Relaxed structures: Si6Ge5Sn

In Si6Ge5Sn, one Ge atom in 20 (site 3 of 3) was replaced by As or Sb. All runs used one cell of 48 atoms, in which the atoms and the lattice relaxed.

Si6Ge5Sn (P-4m2), relaxed in HSE06:
{"group": "P-4m2", "cell": {"a": 3.971, "c": 16.924}, "sites": [["Ge", "1b", 0.5, 0.5, 0], ["Ge", "2g", 0, 0.5, 0.2411], ["Ge", "2g", 0, 0.5, 0.5973], ["Si", "2e", 0, 0, 0.1594], ["Si", "2f", 0.5, 0.5, 0.3225], ["Si", "2g", 0, 0.5, 0.9184], ["Sn", "1d", 0, 0, 0.5]]}

As substituting for Ge (site 3 of 3) in Si6Ge5Sn (P-4m2), 1 in 20, relaxed in r2SCAN:
48
Lattice="7.9836 0 0 0 7.9421 0 -3.9918 3.971 16.8115" pbc="T T T"
Ge 1.996 1.986 0.003
Ge 5.988 1.986 0.003
Ge 1.996 5.957 0.001
Ge 5.987 5.957 0.001
Si 0 1.986 1.366
Si 3.992 1.986 1.367
Si 0 5.957 1.36
Si 3.992 5.957 1.363
Si 0 3.975 2.668
Si 3.992 3.976 2.672
Si 0 7.938 2.668
Si 3.992 7.937 2.672
Ge 1.994 3.97 4.033
Ge 5.99 3.97 4.033
Ge 1.994 7.944 4.033
Ge 5.99 7.944 4.033
Si 2.009 1.986 5.402
Si 5.975 1.986 5.402
Si 2.041 5.957 5.397
Si 5.942 5.957 5.397
Ge 0 1.986 6.719
As 0 5.957 6.744
Ge 3.992 1.986 6.753
Ge 3.992 5.957 6.775
Sn 0 3.923 8.439
Sn 3.992 3.964 8.405
Sn 3.992 7.949 8.405
Sn 0 7.99 8.439
Ge -2.012 3.981 10.057
Ge 2.012 3.981 10.057
Ge -2.012 7.932 10.057
Ge 2.012 7.932 10.057
Si -1.996 5.957 11.416
Si 1.996 5.957 11.416
Si -1.988 9.928 11.399
Si 1.988 9.928 11.399
Ge 0 5.957 12.777
Ge 3.992 5.957 12.779
Ge 0 9.928 12.769
Ge 3.992 9.928 12.761
Si 0 3.97 14.147
Si 3.992 3.967 14.146
Si 0 7.943 14.147
Si 3.992 7.946 14.146
Si -1.997 3.97 15.442
Si 1.997 3.97 15.442
Si -1.997 7.943 15.442
Si 1.997 7.943 15.442

As substituting for Ge (site 3 of 3) in Si6Ge5Sn (P-4m2), 1 in 20, relaxed in PBEsol:
48
Lattice="7.9713 0 0 0 7.9392 0 -3.9856 3.9696 16.7681" pbc="T T T"
Ge 1.995 1.985 0.003
Ge 5.976 1.985 0.003
Ge 1.994 5.954 0
Ge 5.977 5.954 0
Si 0 1.985 1.358
Si 3.986 1.985 1.369
Si 0 5.954 1.354
Si 3.986 5.954 1.36
Si 0 3.972 2.651
Si 3.986 3.977 2.663
Si 0 7.937 2.651
Si 3.986 7.932 2.663
Ge 1.988 3.967 4.017
Ge 5.983 3.967 4.017
Ge 1.988 7.942 4.017
Ge 5.983 7.942 4.017
Si 2.006 1.985 5.382
Si 5.965 1.985 5.382
Si 2.03 5.954 5.375
Si 5.941 5.954 5.375
Ge 0 1.985 6.697
Ge 3.986 1.985 6.733
As 0 5.954 6.732
Ge 3.986 5.954 6.753
Sn 0 3.916 8.42
Sn 3.986 3.963 8.382
Sn 3.986 7.946 8.382
Sn 0 7.993 8.42
Ge -2.01 3.979 10.036
Ge 2.01 3.979 10.036
Ge -2.01 7.929 10.036
Ge 2.01 7.929 10.036
Si -1.993 5.954 11.392
Si 1.993 5.954 11.392
Si -1.986 9.924 11.374
Si 1.986 9.924 11.374
Ge 0 5.954 12.749
Ge 0 9.924 12.741
Ge 3.986 9.924 12.735
Ge 3.986 5.954 12.752
Si 0 3.968 14.114
Si 3.986 3.966 14.114
Si 0 7.941 14.114
Si 3.986 7.943 14.114
Si -1.993 3.969 15.404
Si 1.993 3.969 15.404
Si -1.993 7.94 15.404
Si 1.993 7.94 15.404

As substituting for Ge (site 3 of 3) in Si6Ge5Sn (P-4m2), 1 in 20, relaxed in HSE06:
48
Lattice="7.9663 0 0 0 7.9448 0 -3.9831 3.9724 16.8579" pbc="T T T"
Ge 1.993 1.986 0.006
Ge 5.973 1.986 0.006
Ge 1.993 5.959 0.001
Ge 5.973 5.959 0.001
Si 0 1.986 1.371
Si 3.983 1.986 1.384
Si 0 5.959 1.366
Si 3.983 5.959 1.373
Si 0 3.974 2.67
Si 3.983 3.983 2.681
Si 0 7.944 2.67
Si 3.983 7.934 2.681
Ge 1.987 3.971 4.046
Ge 5.979 3.971 4.046
Ge 1.987 7.946 4.046
Ge 5.979 7.946 4.046
Si 2.001 1.986 5.414
Si 5.965 1.986 5.414
Si 2.033 5.959 5.408
Si 5.933 5.959 5.408
Ge 0 1.986 6.741
Ge 3.983 1.986 6.775
As 0 5.959 6.773
Ge 3.983 5.959 6.798
Sn 3.983 3.965 8.425
Sn 3.983 7.952 8.425
Sn 0 3.921 8.46
Sn 0 7.996 8.46
Ge -2.008 3.981 10.08
Ge 2.008 3.981 10.08
Ge -2.008 7.936 10.08
Ge 2.008 7.936 10.08
Si -1.992 5.959 11.442
Si 1.992 5.959 11.442
Si -1.985 9.931 11.427
Si 1.985 9.931 11.427
Ge 0 5.959 12.81
Ge 3.983 5.959 12.812
Ge 0 9.931 12.803
Ge 3.983 9.931 12.8
Si 0 3.971 14.185
Si 3.983 3.971 14.186
Si 0 7.946 14.185
Si 3.983 7.947 14.186
Si -1.992 3.973 15.487
Si 1.992 3.973 15.487
Si -1.992 7.944 15.487
Si 1.992 7.944 15.487

Sb substituting for Ge (site 3 of 3) in Si6Ge5Sn (P-4m2), 1 in 20, relaxed in r2SCAN:
48
Lattice="7.984 0 0 0 7.9686 0 -3.992 3.9843 16.9071" pbc="T T T"
Si 3.992 1.992 1.34
Si 0 1.992 1.359
Si 0 5.976 1.363
Si 3.992 5.976 1.361
Si 3.992 3.972 2.647
Si 3.992 7.981 2.647
Si 0 3.984 2.665
Si 0 7.969 2.665
Ge 2.004 3.957 4.023
Ge 5.98 3.957 4.023
Ge 2.004 7.996 4.023
Ge 5.98 7.996 4.023
Si 2.111 5.976 5.335
Si 5.873 5.976 5.335
Si 2.009 1.992 5.435
Si 5.975 1.992 5.435
Ge 0 1.992 6.765
Ge 3.992 1.992 6.792
Sb 0 5.976 6.813
Ge 3.992 5.976 6.81
Sn 3.992 3.975 8.449
Sn 3.992 7.978 8.449
Sn 0 3.843 8.58
Sn 0 8.11 8.58
Ge -2.04 3.982 10.149
Ge 2.04 3.982 10.149
Ge -2.04 7.971 10.149
Ge 2.04 7.971 10.149
Si -1.998 5.976 11.491
Si 1.998 5.976 11.491
Si -2.013 9.961 11.5
Si 2.013 9.961 11.5
Ge 0 9.961 12.849
Ge 0 5.976 12.855
Ge 3.992 5.976 12.861
Ge 3.992 9.961 12.88
Si 0 3.983 14.228
Si 3.992 3.986 14.238
Si 0 7.97 14.228
Si 3.992 7.967 14.238
Si -1.995 3.984 15.53
Si 1.995 3.984 15.53
Si -1.995 7.969 15.53
Si 1.995 7.969 15.53
Ge -1.998 5.976 16.894
Ge 1.998 5.976 16.894
Ge -1.996 9.961 16.902
Ge 1.996 9.961 16.902

Sb substituting for Ge (site 3 of 3) in Si6Ge5Sn (P-4m2), 1 in 20, relaxed in PBEsol:
48
Lattice="7.9772 0 0 0 7.9639 0 -3.9886 3.982 16.8562" pbc="T T T"
Si 3.989 1.991 1.335
Si 0 1.991 1.354
Si 0 5.973 1.357
Si 3.989 5.973 1.358
Si 3.989 3.97 2.636
Si 3.989 7.976 2.636
Si 0 3.981 2.652
Si 0 7.965 2.652
Ge 2.001 3.954 4.007
Ge 5.977 3.954 4.007
Ge 2.001 7.992 4.007
Ge 5.977 7.992 4.007
Si 2.108 5.973 5.314
Si 5.869 5.973 5.314
Si 2.008 1.991 5.414
Si 5.969 1.991 5.414
Ge 0 1.991 6.738
Ge 3.989 1.991 6.77
Sb 0 5.973 6.794
Ge 3.989 5.973 6.789
Sn 3.989 3.973 8.423
Sn 3.989 7.973 8.423
Sn 0 3.836 8.555
Sn 0 8.11 8.555
Ge -2.04 3.98 10.121
Ge 2.04 3.98 10.121
Ge -2.04 7.966 10.121
Ge 2.04 7.966 10.121
Si -1.996 5.973 11.461
Si 1.996 5.973 11.461
Si -2.011 9.955 11.469
Si 2.011 9.955 11.469
Ge 0 5.973 12.823
Ge 3.989 5.973 12.827
Ge 0 9.955 12.813
Ge 3.989 9.955 12.846
Si 0 3.98 14.189
Si 3.989 3.984 14.199
Si 0 7.966 14.189
Si 3.989 7.961 14.199
Si -1.993 3.981 15.484
Si 1.993 3.981 15.484
Si -1.993 7.964 15.484
Si 1.993 7.964 15.484
Ge -1.997 5.973 16.843
Ge 1.997 5.973 16.843
Ge -1.993 9.955 16.851
Ge 1.993 9.955 16.851

Sb substituting for Ge (site 3 of 3) in Si6Ge5Sn (P-4m2), 1 in 20, relaxed in HSE06:
48
Lattice="7.9946 0 0 0 7.9773 0 -3.9973 3.9887 16.8719" pbc="T T T"
Si 3.997 1.994 1.34
Si 0 1.994 1.354
Si 0 5.983 1.358
Si 3.997 5.983 1.361
Si 3.997 3.978 2.638
Si 3.997 7.988 2.638
Si 0 3.987 2.653
Si 0 7.979 2.653
Ge 2.006 3.962 4.012
Ge 5.989 3.962 4.012
Ge 2.006 8.004 4.012
Ge 5.989 8.004 4.012
Si 2.115 5.983 5.32
Si 5.88 5.983 5.32
Si 2.011 1.994 5.417
Si 5.984 1.994 5.417
Ge 0 1.994 6.75
Ge 3.997 1.994 6.779
Sb 0 5.983 6.799
Ge 3.997 5.983 6.798
Sn 3.997 3.98 8.431
Sn 3.997 7.986 8.431
Sn 0 3.848 8.557
Sn 0 8.118 8.557
Ge -2.042 3.986 10.124
Ge 2.042 3.986 10.124
Ge -2.042 7.98 10.124
Ge 2.042 7.98 10.124
Si -2.002 5.983 11.47
Si 2.002 5.983 11.47
Si -2.014 9.972 11.48
Si 2.014 9.972 11.48
Ge 0 5.983 12.832
Ge 3.997 5.983 12.84
Ge 0 9.972 12.825
Ge 3.997 9.972 12.856
Si 0 3.986 14.205
Si 3.997 3.991 14.217
Si 0 7.98 14.205
Si 3.997 7.975 14.217
Si -1.997 3.988 15.499
Si 1.997 3.988 15.499
Si -1.997 7.978 15.499
Si 1.997 7.978 15.499
Ge -2.001 5.983 16.861
Ge 2.001 5.983 16.861
Ge -1.997 9.972 16.868
Ge 1.997 9.972 16.868
